Computed properties of SnZn3Se3Te (P3m1)

SnZn3Se3Te was modelled from CdZn3Se3Te (P3m1; itself made from ZnSe by substitution) by replacing Cd by Sn.

r2SCAN: meta-GGA DFT (our DFT code), gave the structure
HSE06: hybrid DFT (VASP), at the r2SCAN geometry
PBEsol: plane-wave DFT (our DFT code), relaxed for itself
PET-OMat-S: machine-learned potential, relaxed for itself

Computing times, on virtual CPUs of a shared AMD EPYC server
Method | k-points | One run
r2SCAN (our DFT code) | 7×7×2 | 56 s on 1 CPU
PBEsol (our DFT code) | 7×7×2 | 29 s on 1 CPU
r2SCAN+rVV10 (our DFT code) | 7×7×2 | 28 s on 1 CPU
HISS (our DFT code) | 5×5×2 | 65 s on 2 CPUs
HSE06 (VASP) | 5×5×2 | not given
PET-OMat-S | n/a | under 1 s on 1 CPU
One run is the wall time to compute the 8-atom cell from scratch, at fixed geometry with those k-points, plus any analysis of its bands, orbitals and charges, which differs between methods. Semilocal runs correct the energies, forces and stresses of HISS (our DFT code) and HSE06 (VASP) for a coarse k-mesh, and a single run's time leaves them out.

A machine-learned potential finds that this structure, once disturbed, distorts and gains at least 33 meV per atom. Spin-orbit coupling is left out of the properties listed below, though the crystal holds Te. The HSE06 k-mesh is coarse, which can put its gap about 0.1 eV off.

data_SnZn3Se3Te
_symmetry_space_group_name_H-M 'P3m1'
_symmetry_Int_Tables_number 156
_cell_length_a 4.059
_cell_length_b 4.059
_cell_length_c 15.091
_cell_angle_alpha 90
_cell_angle_beta 90
_cell_angle_gamma 120
loop_
_atom_site_label
_atom_site_fract_x
_atom_site_fract_y
_atom_site_fract_z
Zn1 0 0 0.997
Zn2 0.3333 0.6667 0.2124
Zn3 0.3333 0.6667 0.7816
Se1 0 0 0.1671
Se2 0 0 0.7327
Se3 0.3333 0.6667 0.9512
Sn1 0 0 0.5131
Te1 0.3333 0.6667 0.3949

Sn has 3 Te at 2.94 Å.

Property | r2SCAN | HSE06 | PBEsol | PET-OMat-S
Band gap (eV) | 0.63 | 0.98 | 0.33 | n/a
Formation energy (eV/atom) | −0.580 | n/a | −0.447 | −0.505
Volume per atom (Å³) | 26.92 | n/a | 26.19 | 27.80
Harmonic-mean electron mass (m_e) | 0.846 | 0.806 | 0.710 | n/a
Harmonic-mean hole mass (m_e) | 0.27 | 0.32 | 0.25 | n/a
Highest TO phonon at Γ (cm⁻¹) | 215 | n/a | 218 | 201

In r2SCAN the gap is indirect; the valence edge is mainly Se p.

At 0 K, r2SCAN finds a vibration that is very soft or unstable.